Relaxed structures: Mg3Cd2Zn3S8

In Mg3Cd2Zn3S8, one Mg atom in 6 (site 3 of 3) was replaced by Ga, In or Sb. All runs used one cell of 32 atoms, in which the atoms and the lattice relaxed.

Mg3Cd2Zn3S8 (Pm), relaxed in r2SCAN:
{"group": "Pm", "cell": {"a": 6.876, "b": 3.966, "c": 12.997, "beta": 90.0}, "sites": [["Cd", "1a", 0.0025, 0, 0.2459], ["Cd", "1b", 0.4977, 0.5, 0.2502], ["Mg", "1a", 0.001, 0, 0.7489], ["Mg", "1a", 0.665, 0, 0.9949], ["Mg", "1b", 0.499, 0.5, 0.7462], ["S", "1a", 0.0004, 0, 0.5596], ["S", "1a", 0.0088, 0, 0.0506], ["S", "1a", 0.6662, 0, 0.8077], ["S", "1a", 0.6693, 0, 0.3238], ["S", "1b", 0.1644, 0.5, 0.3251], ["S", "1b", 0.1675, 0.5, 0.8132], ["S", "1b", 0.4904, 0.5, 0.0549], ["S", "1b", 0.4996, 0.5, 0.5573], ["Zn", "1a", 0.6677, 0, 0.5035], ["Zn", "1b", 0.1658, 0.5, 0.5043], ["Zn", "1b", 0.1682, 0.5, 0.9939]]}

Mg3Cd2Zn3S8 (Pm), relaxed in PBEsol:
{"group": "Pm", "cell": {"a": 6.843, "b": 3.944, "c": 12.919, "beta": 90.01}, "sites": [["Cd", "1a", 0.0026, 0, 0.2459], ["Cd", "1b", 0.4975, 0.5, 0.2506], ["Mg", "1a", 0.0014, 0, 0.7487], ["Mg", "1a", 0.6651, 0, 0.996], ["Mg", "1b", 0.4987, 0.5, 0.7457], ["S", "1a", 0.0004, 0, 0.5584], ["S", "1a", 0.0102, 0, 0.0513], ["S", "1a", 0.6663, 0, 0.8079], ["S", "1a", 0.6696, 0, 0.3231], ["S", "1b", 0.1642, 0.5, 0.3245], ["S", "1b", 0.1677, 0.5, 0.8143], ["S", "1b", 0.4889, 0.5, 0.0562], ["S", "1b", 0.4995, 0.5, 0.5558], ["Zn", "1a", 0.6678, 0, 0.503], ["Zn", "1b", 0.1657, 0.5, 0.5038], ["Zn", "1b", 0.1681, 0.5, 0.9948]]}

Mg3Cd2Zn3S8 (Pm), relaxed in HSE06:
{"group": "Pm", "cell": {"a": 6.902, "b": 3.982, "c": 13.006, "beta": 90.0}, "sites": [["Cd", "1a", 0.002, 0, 0.2466], ["Cd", "1b", 0.498, 0.5, 0.2501], ["Mg", "1a", 0.0009, 0, 0.7492], ["Mg", "1a", 0.6652, 0, 0.9949], ["Mg", "1b", 0.4991, 0.5, 0.7469], ["S", "1a", 0.0004, 0, 0.5599], ["S", "1a", 0.0078, 0, 0.051], ["S", "1a", 0.6663, 0, 0.8076], ["S", "1a", 0.6687, 0, 0.3227], ["S", "1b", 0.1648, 0.5, 0.3239], ["S", "1b", 0.1674, 0.5, 0.8125], ["S", "1b", 0.4917, 0.5, 0.0546], ["S", "1b", 0.4996, 0.5, 0.558], ["Zn", "1a", 0.6675, 0, 0.5037], ["Zn", "1b", 0.1659, 0.5, 0.5043], ["Zn", "1b", 0.1681, 0.5, 0.994]]}

Mg3Cd2Zn3S8 (Pm), relaxed in r2SCAN0:
{"group": "Pm", "cell": {"a": 6.868, "b": 3.961, "c": 12.961, "beta": 90.0}, "sites": [["Cd", "1a", 0.4979, 0, 0.2503], ["Cd", "1b", 0.0022, 0.5, 0.2463], ["Mg", "1a", 0.499, 0, 0.7465], ["Mg", "1b", 0.001, 0.5, 0.749], ["Mg", "1b", 0.6651, 0.5, 0.9949], ["S", "1a", 0.1646, 0, 0.3244], ["S", "1a", 0.1674, 0, 0.8128], ["S", "1a", 0.4912, 0, 0.0549], ["S", "1a", 0.4996, 0, 0.5576], ["S", "1b", 0.0004, 0.5, 0.5597], ["S", "1b", 0.0082, 0.5, 0.051], ["S", "1b", 0.6662, 0.5, 0.8076], ["S", "1b", 0.669, 0.5, 0.3231], ["Zn", "1a", 0.1658, 0, 0.5043], ["Zn", "1a", 0.1681, 0, 0.994], ["Zn", "1b", 0.6676, 0.5, 0.5036]]}

Ga substituting for Mg (site 3 of 3) in Mg3Cd2Zn3S8 (Pm), 1 in 6, spin-polarized, relaxed in r2SCAN:
32
Lattice="0 -7.94 0 6.8877 -3.97 -0.0038 -0.0072 3.97 13.0114" pbc="T T T"
Zn 5.731 -9.925 0.066
Mg 2.305 -7.946 0.057
Zn 5.746 -5.955 0.057
Mg 2.305 -3.964 0.057
S 5.731 -9.925 2.423
S 5.756 -5.955 2.418
S 2.299 -7.938 2.505
S 2.299 -3.972 2.505
Mg 6.877 -7.948 3.272
Ga 3.464 -5.955 3.302
Mg 6.877 -3.962 3.272
Mg 3.457 -1.985 3.308
S 6.877 -7.942 5.727
S 6.877 -3.968 5.727
S 3.434 -5.955 5.768
S 3.441 -1.985 5.758
Zn 5.751 -5.955 6.445
Zn 2.274 -3.957 6.462
Zn 5.737 -1.985 6.457
Zn 2.274 -0.013 6.462
S 5.744 -5.955 8.77
S 2.272 -3.967 8.797
S 5.743 -1.985 8.785
S 2.272 -0.003 8.797
Cd 3.451 -5.955 9.748
Cd 6.865 -7.936 9.803
Cd 6.865 -3.974 9.803
Cd 3.451 -1.985 9.768
S 6.821 -7.935 12.344
S 3.506 -5.955 12.292
S 6.821 -3.975 12.344
S 3.507 -1.985 12.311

Ga substituting for Mg (site 3 of 3) in Mg3Cd2Zn3S8 (Pm), 1 in 6, spin-polarized, relaxed in PBEsol:
32
Lattice="0 -7.9011 0 6.8533 -3.9506 0.0004 0.0007 3.9506 12.9108" pbc="T T T"
Mg 2.288 -7.908 0.045
Mg 2.288 -3.944 0.045
Zn 5.706 -9.876 0.056
Zn 5.703 -5.926 0.05
S 5.709 -9.876 2.395
S 5.68 -5.926 2.411
S 2.303 -7.88 2.499
S 2.303 -3.972 2.499
Mg 6.839 -7.906 3.256
Ga 3.437 -5.926 3.289
Mg 6.839 -3.946 3.256
Mg 3.45 -1.975 3.293
S 6.852 -7.904 5.703
S 3.43 -5.926 5.71
S 6.852 -3.948 5.703
S 3.433 -1.975 5.734
Zn 5.734 -5.926 6.394
Zn 2.27 -3.936 6.411
Zn 5.718 -1.975 6.412
Zn 2.27 -0.015 6.411
S 5.722 -5.926 8.709
S 2.269 -3.953 8.734
S 5.725 -1.975 8.728
S 2.269 0.002 8.734
Cd 6.838 -7.897 9.728
Cd 3.444 -5.926 9.676
Cd 6.838 -3.955 9.728
Cd 3.44 -1.975 9.679
S 3.506 -5.926 12.195
S 3.497 -1.975 12.2
S 6.781 -7.901 12.252
S 6.781 -3.95 12.252

Ga substituting for Mg (site 3 of 3) in Mg3Cd2Zn3S8 (Pm), 1 in 6, spin-polarized, relaxed in r2SCAN0:
32
Lattice="0 -7.9203 0 6.8787 -3.9601 -0.0148 -0.0279 3.9601 12.9889" pbc="T T T"
Zn 5.767 -5.94 0.045
Zn 5.718 -9.9 0.054
Mg 2.301 -7.926 0.059
Mg 2.301 -3.955 0.059
S 5.708 -9.9 2.411
S 5.817 -5.94 2.385
S 2.294 -7.904 2.496
S 2.294 -3.976 2.496
Ga 3.503 -5.94 3.278
Mg -0.001 -3.976 3.263
Mg 3.429 -1.98 3.285
Mg -0.001 0.016 3.263
S 6.846 -7.921 5.704
S 6.846 -3.96 5.704
S 3.412 -1.98 5.736
S 3.398 -5.94 5.773
Zn 5.706 -5.94 6.425
Zn 5.707 -1.98 6.436
Zn 2.251 -3.948 6.46
Zn 2.251 -0.012 6.46
S 5.709 -5.94 8.751
S 2.251 -3.948 8.796
S 5.715 -1.98 8.767
S 2.251 -0.012 8.796
Cd 3.423 -5.94 9.722
Cd 6.836 -7.912 9.766
Cd 6.836 -3.968 9.766
Cd 3.437 -1.98 9.765
S 6.801 -7.906 12.295
S 3.471 -5.94 12.26
S 6.801 -3.974 12.295
S 3.492 -1.98 12.294

In substituting for Mg (site 3 of 3) in Mg3Cd2Zn3S8 (Pm), 1 in 6, spin-polarized, relaxed in r2SCAN:
32
Lattice="0 -7.9623 0 6.9133 -3.9812 -0.0182 -0.0345 3.9812 13.1189" pbc="T T T"
Zn 5.746 -9.953 0.046
Mg 2.316 -7.981 0.007
Zn 5.804 -5.972 -0.005
Mg 2.316 -3.963 0.007
S 5.929 -5.972 2.335
S 5.741 -9.953 2.423
S 2.259 -8.038 2.45
S 2.259 -3.906 2.45
Mg -0.009 -4.002 3.309
Mg 3.462 -1.991 3.333
Mg -0.009 0.021 3.309
In 3.528 -5.972 3.364
S 6.874 -7.961 5.763
S 6.874 -3.983 5.763
S 3.421 -1.991 5.8
S 3.4 -5.972 6.002
Zn 5.751 -5.972 6.523
Zn 5.728 -1.991 6.503
Zn 2.242 -3.947 6.565
Zn 2.242 -0.035 6.565
S 5.751 -5.972 8.845
S 5.738 -1.991 8.837
S 2.25 -3.955 8.9
S 2.25 -0.026 8.9
Cd 3.44 -5.972 9.785
Cd 6.859 -7.962 9.868
Cd 6.859 -3.982 9.868
Cd 3.46 -1.991 9.874
S 3.503 -5.972 12.345
S 6.822 -7.944 12.404
S 6.822 -3.999 12.404
S 3.511 -1.991 12.418

In substituting for Mg (site 3 of 3) in Mg3Cd2Zn3S8 (Pm), 1 in 6, spin-polarized, relaxed in PBEsol:
32
Lattice="0 -7.925 0 6.8802 -3.9625 -0.0087 -0.0164 3.9625 13.0139" pbc="T T T"
Zn 5.723 -9.906 0.043
Zn 5.761 -5.944 -0.001
S 5.852 -5.944 2.342
S 5.721 -9.906 2.4
S 2.247 -8.008 2.437
S 2.247 -3.88 2.437
Mg 6.862 -7.944 3.289
In 3.474 -5.944 3.325
Mg 6.862 -3.944 3.289
Mg 3.464 -1.981 3.331
S 6.863 -7.927 5.749
S 6.863 -3.961 5.749
S 3.427 -1.981 5.784
S 3.416 -5.944 5.922
Zn 5.749 -5.944 6.471
Zn 2.254 -3.931 6.51
Zn 5.721 -1.981 6.467
Zn 2.254 -0.032 6.51
S 5.741 -5.944 8.784
S 2.258 -3.946 8.834
S 5.728 -1.981 8.789
S 2.258 -0.016 8.834
Cd 3.447 -5.944 9.715
Cd 6.843 -7.924 9.794
Cd 6.843 -3.963 9.794
Cd 3.453 -1.981 9.786
S 3.516 -5.944 12.244
S 6.79 -7.912 12.313
S 6.79 -3.975 12.313
S 3.51 -1.981 12.31
Mg 2.28 -3.984 13.005
Mg 2.28 0.021 13.005

In substituting for Mg (site 3 of 3) in Mg3Cd2Zn3S8 (Pm), 1 in 6, spin-polarized, relaxed in HSE06:
32
Lattice="0 -7.9929 0 6.9388 -3.9965 -0.0242 -0.0459 3.9965 13.1339" pbc="T T T"
Zn 5.767 -9.991 0.038
Mg 2.321 -8.011 0.013
Zn 5.84 -5.995 -0.012
Mg 2.321 -3.978 0.013
S 5.994 -5.995 2.334
S 5.755 -9.991 2.43
S 2.27 -8.054 2.459
S 2.27 -3.935 2.459
In 3.576 -5.995 3.344
Mg -0.003 -4.023 3.306
Mg 3.461 -1.998 3.322
Mg -0.003 0.026 3.306
S 6.886 -7.991 5.759
S 6.886 -3.998 5.759
S 3.419 -1.998 5.795
S 3.394 -5.995 5.985
Zn 5.75 -5.995 6.523
Zn 5.735 -1.998 6.508
Zn 2.241 -3.965 6.573
Zn 2.241 -0.031 6.573
S 5.752 -5.995 8.861
S 2.251 -3.97 8.925
S 5.745 -1.998 8.861
S 2.251 -0.026 8.925
Cd 3.437 -5.995 9.8
Cd 6.875 -7.988 9.861
Cd 6.875 -4.001 9.861
Cd 3.46 -1.998 9.891
S 6.845 -7.97 12.4
S 3.491 -5.995 12.361
S 6.845 -4.02 12.4
S 3.51 -1.998 12.437

In substituting for Mg (site 3 of 3) in Mg3Cd2Zn3S8 (Pm), 1 in 6, spin-polarized, relaxed in r2SCAN0:
32
Lattice="0 -7.9423 0 6.9009 -3.9712 -0.0366 -0.0693 3.9712 13.0854" pbc="T T T"
Zn 5.737 -9.928 0.027
Mg 2.313 -7.955 0.019
Mg 2.313 -3.959 0.019
S 6.011 -5.957 2.29
S 5.72 -9.928 2.404
S 2.274 -7.98 2.459
S 2.274 -3.934 2.459
In 3.606 -5.957 3.334
Mg 0.004 -4.005 3.3
Mg 3.44 -1.986 3.31
Mg 0.004 0.034 3.3
S 6.818 -7.938 5.728
S 6.818 -3.975 5.728
S 3.375 -1.986 5.772
S 3.333 -5.957 5.954
Zn 5.679 -5.957 6.483
Zn 2.198 -3.937 6.545
Zn 5.678 -1.986 6.474
Zn 2.198 -0.034 6.545
S 5.686 -5.957 8.806
S 5.693 -1.986 8.81
S 2.214 -3.941 8.881
S 2.214 -0.03 8.881
Cd 6.815 -7.933 9.81
Cd 3.389 -5.957 9.763
Cd 6.815 -3.981 9.81
Cd 3.424 -1.986 9.852
S 6.788 -7.913 12.336
S 3.45 -5.957 12.314
S 6.788 -4 12.336
S 3.481 -1.986 12.386
Zn 5.754 -1.986 13.049

Sb substituting for Mg (site 3 of 3) in Mg3Cd2Zn3S8 (Pm), 1 in 6, spin-polarized, relaxed in r2SCAN:
32
Lattice="0 -7.8785 0 6.9025 -3.9393 -0.0833 -0.1556 3.9393 13.2255" pbc="T T T"
Zn 5.723 -9.848 -0.022
Mg 2.33 -7.848 0.052
Mg 2.33 -3.97 0.052
S 6.294 -5.909 2.092
S 5.659 -9.848 2.348
S 2.323 -7.752 2.5
S 2.323 -4.066 2.5
Mg 0.013 -4.018 3.308
Mg 3.372 -1.97 3.284
Mg 0.013 0.078 3.308
Sb 4.045 -5.909 3.635
S 6.708 -7.856 5.722
S 6.708 -3.962 5.722
S 3.269 -1.97 5.783
S 3.161 -5.909 6.105
Zn 5.574 -1.97 6.482
Zn 5.565 -5.909 6.568
Zn 2.068 -3.865 6.614
Zn 2.068 -0.075 6.614
S 5.608 -1.97 8.82
S 5.546 -5.909 8.87
S 2.111 -3.895 8.946
S 2.111 -0.045 8.946
Cd 6.73 -7.863 9.864
Cd 3.257 -5.909 9.891
Cd 6.73 -3.955 9.864
Cd 3.364 -1.97 9.932
S 6.73 -7.821 12.384
S 3.336 -5.909 12.447
S 6.73 -3.997 12.384
S 3.443 -1.97 12.457
Zn 5.712 -1.97 13.055

Sb substituting for Mg (site 3 of 3) in Mg3Cd2Zn3S8 (Pm), 1 in 6, spin-polarized, relaxed in PBEsol (doubtful):
32
Lattice="0 -7.8737 0 6.8311 -3.9369 -0.1147 -0.2158 3.9369 13.0928" pbc="T T T"
Zn 5.683 -9.842 -0.06
Mg 2.323 -7.845 0.044
Mg 2.323 -3.966 0.044
S 6.313 -5.905 2.035
S 5.627 -9.842 2.29
S 2.353 -7.74 2.504
S 2.353 -4.071 2.504
Mg 0.038 -4.029 3.308
Mg 3.367 -1.968 3.275
Mg 0.038 0.092 3.308
Sb 4.057 -5.905 3.526
S 6.547 -7.853 5.647
S 6.547 -3.957 5.647
S 3.156 -1.968 5.743
S 3.001 -5.905 5.944
Zn 5.375 -5.905 6.415
Zn 5.447 -1.968 6.405
Zn 1.967 -3.872 6.537
Zn 1.967 -0.065 6.537
S 5.421 -5.905 8.722
S 5.51 -1.968 8.727
S 2.048 -3.893 8.856
S 2.048 -0.044 8.856
Cd 6.604 -7.839 9.714
Cd 6.604 -3.972 9.714
Cd 3.169 -5.905 9.776
Cd 3.28 -1.968 9.82
S 6.601 -7.81 12.22
S 6.601 -4 12.22
S 3.251 -5.905 12.305
S 3.366 -1.968 12.326
Zn 5.622 -1.968 12.878

Sb substituting for Mg (site 3 of 3) in Mg3Cd2Zn3S8 (Pm), 1 in 6, spin-polarized, relaxed in HSE06:
32
Lattice="0 -7.9081 0 6.9338 -3.9541 -0.0733 -0.1369 3.9541 13.237" pbc="T T T"
Zn 5.745 -9.885 -0.015
Mg 2.33 -7.879 0.055
Mg 2.33 -3.984 0.055
S 6.317 -5.931 2.121
S 5.685 -9.885 2.369
S 2.331 -7.776 2.502
S 2.331 -4.086 2.502
Mg 0.015 -4.032 3.299
Mg 3.381 -1.977 3.276
Mg 0.015 0.078 3.299
Sb 4.049 -5.931 3.642
S 6.76 -7.887 5.729
S 6.76 -3.975 5.729
S 3.301 -1.977 5.781
S 3.213 -5.931 6.114
Zn 5.614 -1.977 6.494
Zn 5.626 -5.931 6.593
Zn 2.1 -3.88 6.618
Zn 2.1 -0.074 6.618
S 5.593 -5.931 8.909
S 5.64 -1.977 8.852
S 2.137 -3.916 8.969
S 2.137 -0.038 8.969
Cd 6.778 -7.898 9.878
Cd 3.292 -5.931 9.906
Cd 6.778 -3.964 9.878
Cd 3.381 -1.977 9.941
S 6.78 -7.854 12.402
S 6.78 -4.008 12.402
S 3.358 -5.931 12.466
S 3.458 -1.977 12.468
Zn 5.743 -1.977 13.082

Sb substituting for Mg (site 3 of 3) in Mg3Cd2Zn3S8 (Pm), 1 in 6, spin-polarized, relaxed in r2SCAN0:
32
Lattice="0 -7.8633 0 6.8955 -3.9316 -0.0841 -0.1573 3.9316 13.1906" pbc="T T T"
Zn 5.718 -9.829 -0.024
Mg 2.325 -7.83 0.053
Mg 2.325 -3.965 0.053
S 6.294 -5.897 2.089
S 5.653 -9.829 2.347
S 2.325 -7.724 2.497
S 2.325 -4.07 2.497
Mg 0.016 -4.008 3.293
Mg 3.364 -1.966 3.267
Mg 0.016 0.077 3.293
Sb 4.031 -5.897 3.633
S 6.7 -7.839 5.702
S 6.7 -3.956 5.702
S 3.265 -1.966 5.76
S 3.158 -5.897 6.081
Zn 5.568 -1.966 6.462
Zn 5.563 -5.897 6.56
Zn 2.064 -3.855 6.593
Zn 2.064 -0.076 6.593
S 5.597 -1.966 8.804
S 5.536 -5.897 8.861
S 2.107 -3.89 8.927
S 2.107 -0.042 8.927
Cd 6.724 -7.85 9.833
Cd 6.724 -3.945 9.833
Cd 3.25 -5.897 9.869
Cd 3.354 -1.966 9.902
S 6.726 -7.805 12.345
S 6.726 -3.99 12.345
S 3.324 -5.897 12.418
S 3.433 -1.966 12.419
Zn 5.706 -1.966 13.022
